Relaxed structures: Sn3GeSi2

One point defect at a time was put into Sn3GeSi2: Ge vacancy; Sn-on-Ge antisite; Sn interstitial. The perfect cell has 30 atoms. Its lattice was held, and the atoms relaxed.

A neutral Ge vacancy in Sn3GeSi2 (I-4m2), 30-atom cell, relaxed in r2SCAN:
{"group": "I-4", "cell": {"a": 9.582, "c": 18.113}, "sites": [["Ge", "8g", 0.1167, 0.8041, 0.2519], ["Si", "4f", 0, 0.5, 0.0833], ["Si", "8g", 0.0947, 0.7975, 0.9164], ["Si", "8g", 0.097, 0.7973, 0.5833], ["Sn", "2b", 0, 0, 0.5], ["Sn", "4e", 0, 0, 0.1659], ["Sn", "8g", 0.085, 0.3332, 0.6686], ["Sn", "8g", 0.0947, 0.2951, 0.335], ["Sn", "8g", 0.1041, 0.2979, 0.0019]]}

A neutral Ge vacancy in Sn3GeSi2 (I-4m2), 30-atom cell, relaxed in PBEsol:
{"group": "I-4", "cell": {"a": 9.559, "c": 18.039}, "sites": [["Ge", "8g", 0.1168, 0.8039, 0.252], ["Si", "4f", 0, 0.5, 0.0831], ["Si", "8g", 0.0941, 0.7961, 0.9159], ["Si", "8g", 0.0955, 0.7965, 0.584], ["Sn", "2b", 0, 0, 0.5], ["Sn", "4e", 0, 0, 0.1658], ["Sn", "8g", 0.0838, 0.3364, 0.6715], ["Sn", "8g", 0.0949, 0.2949, 0.3353], ["Sn", "8g", 0.105, 0.298, 0.002]]}

A neutral Sn-on-Ge antisite in Sn3GeSi2 (I-4m2), 30-atom cell, relaxed in r2SCAN:
{"group": "I-4", "cell": {"a": 9.582, "c": 18.113}, "sites": [["Ge", "8g", 0.0956, 0.7998, 0.25], ["Si", "4f", 0, 0.5, 0.0829], ["Si", "8g", 0.1016, 0.8015, 0.5817], ["Si", "8g", 0.1025, 0.8021, 0.9184], ["Sn", "2b", 0, 0, 0.5], ["Sn", "2d", 0, 0.5, 0.75], ["Sn", "4e", 0, 0, 0.1646], ["Sn", "8g", 0.0977, 0.3011, 0.9991], ["Sn", "8g", 0.1024, 0.3013, 0.3348], ["Sn", "8g", 0.1045, 0.2896, 0.6611]]}

A neutral Sn-on-Ge antisite in Sn3GeSi2 (I-4m2), 30-atom cell, relaxed in PBEsol:
{"group": "I-4", "cell": {"a": 9.559, "c": 18.039}, "sites": [["Ge", "8g", 0.0956, 0.7999, 0.25], ["Si", "4f", 0, 0.5, 0.0829], ["Si", "8g", 0.1018, 0.8015, 0.5816], ["Si", "8g", 0.1026, 0.8022, 0.9185], ["Sn", "2b", 0, 0, 0.5], ["Sn", "2d", 0, 0.5, 0.75], ["Sn", "4e", 0, 0, 0.1643], ["Sn", "8g", 0.0976, 0.3012, 0.9991], ["Sn", "8g", 0.1025, 0.3013, 0.3349], ["Sn", "8g", 0.1045, 0.2896, 0.6609]]}

A neutral Sn interstitial in Sn3GeSi2 (I-4m2), 30-atom cell, relaxed in r2SCAN:
31
Lattice="8.5708 -4.2854 0 4.2854 8.5708 0 2.1427 -6.4281 9.0566" pbc="T T T"
Sn 6.23 -2.226 0.064
Si 8.532 -2.343 1.34
Si 4.285 2.036 1.422
Si 4.102 -2.157 1.489
Si 8.566 1.972 1.468
Si 4.227 6.326 1.462
Sn 8.57 -0.25 2.838
Sn 8.607 4.197 2.848
Sn 8.517 -4.384 2.93
Sn 4.116 -0.032 2.945
Sn 4.249 4.15 2.906
Ge 10.686 -0.124 4.429
Ge 6.439 4.265 4.375
Ge 6.403 -4.37 4.478
Ge 10.603 -4.347 4.507
Sn 6.356 -0.049 4.561
Ge 7.813 2.085 5.014
Sn 6.558 -6.551 5.969
Sn 10.731 -6.497 6.047
Sn 10.617 -2.215 6.024
Sn 6.405 -2.323 6.13
Sn 6.218 3.25 6.96
Si 4.386 -6.549 7.438
Si 8.612 -6.561 7.558
Si 4.266 -2.266 7.553
Si 8.538 -2.277 7.561
Si 12.627 -2.26 7.625
Sn 4.296 -4.423 8.99
Sn 8.586 -4.417 9.031
Sn 12.812 -4.418 9.035
Sn 8.461 -0.098 8.967

A neutral Sn interstitial in Sn3GeSi2 (I-4m2), 30-atom cell, relaxed in PBEsol:
31
Lattice="8.5496 -4.2748 0 4.2748 8.5496 0 2.1374 -6.4122 9.0196" pbc="T T T"
Sn 6.194 -2.253 0.048
Si 8.496 -2.344 1.307
Si 4.297 2.032 1.419
Si 4.074 -2.131 1.476
Si 8.537 1.949 1.493
Si 4.21 6.309 1.452
Sn 8.48 -0.278 2.85
Sn 8.573 4.205 2.81
Sn 8.475 -4.371 2.905
Sn 4.116 -0.023 2.945
Sn 4.225 4.143 2.892
Ge 10.627 -0.111 4.396
Ge 6.413 4.245 4.359
Ge 6.365 -4.353 4.457
Ge 10.56 -4.318 4.476
Sn 6.302 0.016 4.635
Ge 7.875 2.109 4.952
Sn 6.572 -6.531 5.948
Sn 10.722 -6.469 5.997
Sn 10.601 -2.195 5.996
Sn 6.396 -2.317 6.117
Sn 6.23 3.257 6.946
Si 4.388 -6.533 7.404
Si 8.624 -6.571 7.527
Si 4.254 -2.278 7.528
Si 8.534 -2.282 7.534
Si 12.619 -2.288 7.575
Sn 8.426 -0.097 8.919
Sn 4.306 -4.422 8.968
Sn 8.582 -4.423 8.99
Sn 12.764 -4.428 9.011
